Crystal record: BaCa2Cu2Ga2 (R-3m)

BaCa2Cu2Ga2 was modelled from BaCa2Zn2Ga2 (R-3m) by replacing Zn by Cu.

Method
The geometry is from r2SCAN (VASP, 520 eV cutoff) under symmetry constraints. Values from PBEsol (VASP) and the machine-learned potential PET-OMat-S follow a separate relaxation.

Computing times, on virtual CPUs of a shared Intel Xeon server
Method | k-points | One run
r2SCAN (VASP) | 10×10×10 | 3.8 min on 16 CPUs
PBEsol (VASP) | 10×10×10 | 3.4 min on 4 CPUs
SCAN+rVV10 (VASP) | 10×10×10 | 10 min on 8 CPUs
PET-OMat-S | n/a | under 1 s on 1 CPU
One run is the wall time to compute the 7-atom cell from scratch, at fixed geometry with those k-points, plus any analysis of its bands, orbitals and charges, which differs between methods.

The density of states is a broadened average over interpolated bands, and can be 20% or more from the value at the Fermi level itself.

Properties
Property | Method and value
Formation energy (eV/atom) | r2SCAN gives −0.288, PBEsol gives −0.251, PET-OMat-S gives −0.254
Volume per atom (Å³) | r2SCAN gives 26.81, PBEsol gives 25.83, PET-OMat-S gives 26.59
Bulk modulus (GPa) | PET-OMat-S gives 33
Density of states at E_F (states/eV per atom) | r2SCAN gives 0.68, PBEsol gives 0.75

It has no band gap in r2SCAN.

Stability
At 0 K, PET-OMat-S finds no imaginary vibration in a supercell of 28 atoms.

Structure
The crystal is trigonal (R-3m). Its primitive cell in POSCAR format:
BaCa2Cu2Ga2
1.0
-4.378 0 0
2.189 -3.7914 0
2.189 1.2638 11.3057
Ca Cu Ga Ba
2 2 2 1
Direct
0.2449 0.1224 0.3673
0.7551 0.8776 0.6327
0.8119 0.406 0.2179
0.1881 0.594 0.7821
0.5209 0.2605 0.7814
0.4791 0.7395 0.2186
0 0 0